Crystal record: AgCdIn (Fmmm)

The starting structure is that of AgIn2 (I4/mcm), with half of the In replaced by Cd in one ordered arrangement.

Structure relaxed by LDA in the program VASP. Relaxed separately: the machine-learned potential SevenNet-l3i5.

Computing times, on virtual CPUs of a shared server
Method | k-points | One run
LDA (VASP) | 8×8×8 | 4.5 min on 1 CPU
SevenNet-l3i5 | n/a | under 1 s on 1 CPU
One run is the wall time to compute the 6-atom cell from scratch, at fixed geometry with those k-points, plus any analysis of its bands, orbitals and charges, which differs between methods.

The density of states is a broadened average over interpolated bands, and can be 20% or more from the value at the Fermi level itself. LDA: This metal's shear constants change too much with the k-mesh or smearing to give.

The crystal is orthorhombic (Fmmm). Its primitive cell in POSCAR format:
AgCdIn
1.0
0 4.7329 4.8129
2.6714 0 4.8129
2.6714 4.7329 0
Ag Cd In
2 2 2
Direct
0.75 0.75 0.75
0.25 0.25 0.25
0.6584 0.3416 0.6584
0.3416 0.6584 0.3416
0.8479 0.8479 0.1521
0.1521 0.1521 0.8479

Property | LDA | SevenNet-l3i5
Formation energy (eV/atom) | −0.026 | −0.035
Volume per atom (Å³) | 20.28 | 22.49
Bulk modulus (GPa) | 80 | 45
Density of states at E_F (states/eV per atom) | 0.31 | n/a
Highest phonon at Γ (cm⁻¹) | 225 | 145

It has no band gap in LDA.

At 0 K, SevenNet-l3i5 finds no imaginary vibration in a supercell of 48 atoms.